Computed properties of Sn2ZrTiCl12 (P-31m)

This crystal was modelled from HfZrCl6 (P-31m; itself made from ZrCl3 by substitution) by replacing 50% of the Zr by Ti in an ordered pattern, then replacing Hf by Sn.

The geometry is from rVV10 (420 eV cutoff) under symmetry constraints. Single-point runs followed with the hybrid HSE03 and r2SCAN.

Computing times, on virtual CPUs of a shared Intel Xeon (Granite Rapids) server
Method | k-points | One run
rVV10 | 6×6×3 | 2.1 min on 1 CPU
r2SCAN | 6×6×3 | 85 s on 1 CPU
HSE03 | 3×3×2 | 5.6 min on 2 CPUs
One run is the wall time to compute the 16-atom cell from scratch, at fixed geometry with those k-points, plus any analysis of its bands, orbitals and charges, which differs between methods.

The cell's proportions changed by 22% as it relaxed. A machine-learned potential finds that this structure, once disturbed, distorts and gains at least 15 meV per atom. The geometry comes from the rVV10 functional, which tends to make lattice constants too large, by up to about 3%.

Property | Method and value
Band gap (eV) | rVV10 gives 1.26, HSE03 gives 1.99, r2SCAN gives 1.41
Formation energy (eV/atom) | rVV10 gives −1.584
Volume per atom (Å³) | rVV10 gives 29.57
Harmonic-mean electron mass (m_e) | rVV10 gives 4.746
Harmonic-mean hole mass (m_e) | rVV10 gives 0.69, r2SCAN gives 0.70
Highest TO phonon at Γ (cm⁻¹) | rVV10 gives 373

In rVV10 the gap is indirect; the valence edge is mainly Cl p and Sn s; the conduction edge is mainly Ti d.

At 0 K, rVV10 finds it unstable, with imaginary vibration at the zone centre (down to 28i cm⁻¹).

The crystal is trigonal, P-31m (No. 162), with a = 6.197 Å, c = 14.226 Å. Its sites are Cl 6k (0, 0.6895, 0.0987), 6k (0, 0.3216, 0.3934); Ti 1a (0, 0, 0); Zr 1b (0, 0, 1/2); Sn 2e (0, 0, 0.2463).